Relaxed structures: WAs2

In WAs2, one W atom in 12 was replaced by Cr, Co or Pt. All runs used one cell of 36 atoms, in which the atoms and the lattice relaxed.

Cr substituting for W in WAs2 (C2/m), 1 in 12, spin-polarized, relaxed in r2SCAN:
36
Lattice="0.7517 5.0441 6.6825 0.7517 -5.0441 6.6825 9.0895 0 0.0048" pbc="T T T"
As 3.265 0 0.707
Cr 0.682 0 1.432
As 1.44 -1.677 3.09
As 5.986 0 3.112
As 1.44 1.677 3.09
As 3.829 -1.692 3.545
As 8.374 0 3.528
As 3.829 1.692 3.545
W 4.673 -3.345 5.346
W 9.203 -1.665 5.325
W 4.663 0 5.319
W 9.203 1.665 5.325
W 4.673 3.345 5.346
As 2.028 0 5.931
As 2.027 -3.314 5.987
As 6.576 -1.679 5.968
As 6.576 1.679 5.968
As 2.027 3.314 5.987
As 8.577 -3.318 7.359
As 4.014 -1.66 7.405
As 8.542 0 7.394
As 4.014 1.66 7.405
As 8.577 3.318 7.359
W 5.921 -3.333 8.013
W 1.384 -1.611 8.026
W 5.919 0 8.035
W 1.384 1.611 8.026
W 5.921 3.333 8.013
As 6.753 -1.683 9.821
As 6.753 1.683 9.821
As 2.222 0 9.858
As 9.155 -1.662 10.258
As 4.612 0 10.257
As 9.155 1.662 10.258
W 9.951 0 12.107
As 7.323 0 12.688

Cr substituting for W in WAs2 (C2/m), 1 in 12, spin-polarized, relaxed in PBEsol:
36
Lattice="0.7632 4.9455 6.6694 0.7632 -4.9455 6.6694 9.0397 0 0.0261" pbc="T T T"
As 3.191 0 0.741
Cr 0.603 0 1.376
As 1.426 -1.602 3.074
As 5.967 0 3.14
As 1.426 1.602 3.074
As 8.368 0 3.517
As 3.818 -1.648 3.558
As 3.818 1.648 3.558
W 4.652 -3.298 5.347
W 9.18 -1.635 5.342
W 4.663 0 5.345
W 9.18 1.635 5.342
W 4.652 3.298 5.347
As 2.059 0 5.93
As 2.044 -3.296 5.962
As 6.581 -1.656 5.961
As 6.581 1.656 5.961
As 2.044 3.296 5.962
As 8.551 -3.321 7.434
As 3.996 -1.647 7.412
As 8.507 0 7.405
As 3.996 1.647 7.412
As 8.551 3.321 7.434
W 5.907 -3.3 8.018
W 1.39 -1.628 8.002
W 5.911 0 8.022
W 1.39 1.628 8.002
W 5.907 3.3 8.018
As 6.736 -1.651 9.81
As 2.219 0 9.807
As 6.736 1.651 9.81
As 9.128 -1.643 10.247
As 4.604 0 10.23
As 9.128 1.643 10.247
W 9.949 0 12.07
As 7.33 0 12.65

Cr substituting for W in WAs2 (C2/m), 1 in 12, spin-polarized, relaxed in HSE06:
36
Lattice="0.7284 4.9842 6.6822 0.7284 -4.9842 6.6822 9.0493 0 -0.0223" pbc="T T T"
As 3.259 0 0.711
Cr 0.709 0 1.458
As 1.439 -1.665 3.11
As 5.958 0 3.11
As 1.439 1.665 3.11
As 3.801 -1.676 3.524
As 8.32 0 3.496
As 3.801 1.676 3.524
W 4.636 -3.317 5.322
W 9.139 -1.655 5.287
W 4.623 0 5.297
W 9.139 1.655 5.287
W 4.636 3.317 5.322
As 6.526 -1.662 5.933
As 1.999 0 5.917
As 6.526 1.662 5.933
As 2.009 -3.262 5.973
As 2.009 3.262 5.973
As 8.5 -3.265 7.325
As 8.5 3.265 7.325
As 3.971 -1.638 7.411
As 8.479 0 7.38
As 3.971 1.638 7.411
W 5.876 -3.293 8.007
W 1.356 -1.603 8.028
W 5.866 0 8.034
W 1.356 1.603 8.028
W 5.876 3.293 8.007
As 6.701 -1.656 9.818
As 6.701 1.656 9.818
As 2.179 0 9.865
As 9.077 -1.641 10.22
As 4.547 0 10.228
As 9.077 1.641 10.22
W 9.857 0 12.088
As 7.253 0 12.658

Co substituting for W in WAs2 (C2/m), 1 in 12, relaxed in r2SCAN:
36
Lattice="0.742 5.0659 6.6558 0.742 -5.0659 6.6558 9.0586 0 -0.0047" pbc="T T T"
As 3.242 0 0.689
Co 0.548 0 1.582
As 1.387 -1.66 3.011
As 1.387 1.66 3.011
As 5.947 0 3.069
As 3.793 -1.687 3.511
As 8.327 0 3.504
As 3.793 1.687 3.511
W 4.644 -3.322 5.319
W 9.177 -1.651 5.28
W 4.652 0 5.281
W 9.177 1.651 5.28
W 4.644 3.322 5.319
As 2.015 -3.3 5.942
As 6.564 -1.683 5.935
As 2.034 0 5.889
As 6.564 1.683 5.935
As 2.015 3.3 5.942
As 8.573 -3.336 7.342
As 8.5 0 7.345
As 8.573 3.336 7.342
As 3.997 -1.654 7.374
As 3.997 1.654 7.374
W 5.903 -3.332 7.963
W 1.377 -1.583 7.99
W 5.902 0 8
W 1.377 1.583 7.99
W 5.903 3.332 7.963
As 6.725 -1.696 9.781
As 2.228 0 9.838
As 6.725 1.696 9.781
As 9.126 -1.653 10.224
As 4.609 0 10.231
As 9.126 1.653 10.224
W 9.943 0 12.101
As 7.274 0 12.649

Co substituting for W in WAs2 (C2/m), 1 in 12, relaxed in PBEsol:
36
Lattice="0.7599 4.9728 6.6439 0.7599 -4.9728 6.6439 9.0497 0 0.0206" pbc="T T T"
As 3.228 0 0.718
Co 0.459 0 1.497
As 1.391 -1.612 3.004
As 1.391 1.612 3.004
As 5.946 0 3.099
As 3.801 -1.657 3.525
As 8.328 0 3.525
As 3.801 1.657 3.525
W 4.66 -3.288 5.329
W 9.192 -1.628 5.299
W 4.669 0 5.3
W 9.192 1.628 5.299
W 4.66 3.288 5.329
As 2.046 -3.257 5.925
As 6.594 -1.662 5.929
As 2.071 0 5.874
As 6.594 1.662 5.929
As 2.046 3.257 5.925
As 8.572 -3.288 7.386
As 4.005 -1.635 7.384
As 8.5 0 7.363
As 4.005 1.635 7.384
As 8.572 3.288 7.386
W 5.927 -3.289 7.967
W 1.396 -1.564 7.967
W 5.92 0 7.993
W 1.396 1.564 7.967
W 5.927 3.289 7.967
As 6.746 -1.663 9.778
As 2.245 0 9.818
As 6.746 1.663 9.778
As 9.148 -1.624 10.225
As 4.627 0 10.207
As 9.148 1.624 10.225
W 9.972 0 12.099
As 7.331 0 12.621

Co substituting for W in WAs2 (C2/m), 1 in 12, relaxed in HSE06:
36
Lattice="0.7312 4.9876 6.6632 0.7312 -4.9876 6.6632 9.0177 0 -0.0149" pbc="T T T"
As 3.204 0 0.742
Co 0.806 0 1.65
As 1.427 -1.666 3.063
As 5.958 0 3.087
As 1.427 1.666 3.063
As 3.786 -1.672 3.514
As 8.329 0 3.458
As 3.786 1.672 3.514
W 4.607 -3.317 5.312
W 9.118 -1.65 5.263
W 4.625 0 5.272
W 9.118 1.65 5.263
W 4.607 3.317 5.312
As 6.517 -1.673 5.918
As 2.006 0 5.877
As 6.517 1.673 5.918
As 1.999 -3.26 5.962
As 1.999 3.26 5.962
As 8.483 -3.269 7.308
As 8.483 3.269 7.308
As 3.958 -1.636 7.386
As 8.442 0 7.354
As 3.958 1.636 7.386
W 5.853 -3.299 7.981
W 1.351 -1.588 7.996
W 5.851 0 8.008
W 1.351 1.588 7.996
W 5.853 3.299 7.981
As 6.677 -1.658 9.792
As 2.18 0 9.846
As 6.677 1.658 9.792
As 9.048 -1.635 10.198
As 4.534 0 10.203
As 9.048 1.635 10.198
W 9.841 0 12.091
As 7.222 0 12.633

Pt substituting for W in WAs2 (C2/m), 1 in 12, relaxed in r2SCAN:
36
Lattice="0.7379 5.1573 6.6383 0.7379 -5.1573 6.6383 9.065 0 -0.0112" pbc="T T T"
As 3.321 0 0.634
Pt 0.59 0 1.559
As 1.403 -1.788 3.043
As 5.908 0 2.95
As 1.403 1.788 3.043
As 3.806 -1.724 3.477
As 3.806 1.724 3.477
As 8.253 0 3.563
W 4.638 0 5.243
W 4.644 -3.295 5.316
W 9.179 -1.655 5.259
W 9.179 1.655 5.259
W 4.644 3.295 5.316
As 2.016 -3.32 5.907
As 6.565 -1.672 5.912
As 2.025 0 5.862
As 6.565 1.672 5.912
As 2.016 3.32 5.907
As 8.546 -3.321 7.269
As 3.986 -1.641 7.343
As 8.499 0 7.346
As 3.986 1.641 7.343
As 8.546 3.321 7.269
W 5.905 -3.299 7.918
W 5.905 3.299 7.918
W 1.367 -1.567 7.978
W 5.908 0 7.983
W 1.367 1.567 7.978
As 6.725 -1.728 9.764
As 2.247 0 9.841
As 6.725 1.728 9.764
As 9.119 -1.665 10.217
As 9.119 1.665 10.217
As 4.637 0 10.286
W 9.949 0 12.073
As 7.233 0 12.632

Pt substituting for W in WAs2 (C2/m), 1 in 12, relaxed in PBEsol:
36
Lattice="0.7644 5.0135 6.6726 0.7644 -5.0135 6.6726 9.0658 0 0.0249" pbc="T T T"
As 3.275 0 0.696
Pt 0.503 0 1.515
As 1.425 -1.732 3.081
As 5.948 0 3.086
As 1.425 1.732 3.081
As 3.831 -1.671 3.539
As 3.831 1.671 3.539
As 8.299 0 3.653
W 9.216 -1.643 5.335
W 4.68 0 5.311
W 9.216 1.643 5.335
W 4.682 -3.303 5.351
W 4.682 3.303 5.351
As 2.065 -3.265 5.921
As 2.076 0 5.903
As 2.065 3.265 5.921
As 6.599 -1.667 5.959
As 6.599 1.667 5.959
As 8.552 -3.248 7.367
As 4.013 -1.642 7.406
As 8.511 0 7.409
As 4.013 1.642 7.406
As 8.552 3.248 7.367
W 5.934 -3.3 7.996
W 1.396 -1.548 8.008
W 5.928 0 8.023
W 1.396 1.548 8.008
W 5.934 3.3 7.996
As 6.754 -1.674 9.815
As 6.754 1.674 9.815
As 2.257 0 9.869
As 9.156 -1.625 10.28
As 4.649 0 10.263
As 9.156 1.625 10.28
W 9.995 0 12.144
As 7.344 0 12.673

Pt substituting for W in WAs2 (C2/m), 1 in 12, relaxed in HSE06:
36
Lattice="0.735 5.11 6.6113 0.735 -5.11 6.6113 9.0217 0 -0.0102" pbc="T T T"
As 3.303 0 0.646
Pt 0.829 0 1.549
As 5.904 0 2.929
As 1.42 -1.798 3.057
As 1.42 1.798 3.057
As 3.793 -1.716 3.459
As 8.26 0 3.471
As 3.793 1.716 3.459
W 9.124 -1.641 5.226
W 4.611 0 5.21
W 9.124 1.641 5.226
W 4.615 -3.262 5.3
W 4.615 3.262 5.3
As 2.008 0 5.821
As 2 -3.286 5.905
As 6.532 -1.653 5.869
As 6.532 1.653 5.869
As 2 3.286 5.905
As 8.475 -3.273 7.228
As 8.475 3.273 7.228
As 3.951 -1.615 7.324
As 8.443 0 7.331
As 3.951 1.615 7.324
W 5.866 -3.258 7.886
W 5.866 3.258 7.886
W 1.346 -1.561 7.954
W 5.867 0 7.96
W 1.346 1.561 7.954
As 6.687 -1.709 9.733
As 6.687 1.709 9.733
As 2.231 0 9.818
As 9.056 -1.65 10.171
As 9.056 1.65 10.171
As 4.601 0 10.254
W 9.874 0 12.043
As 7.196 0 12.568
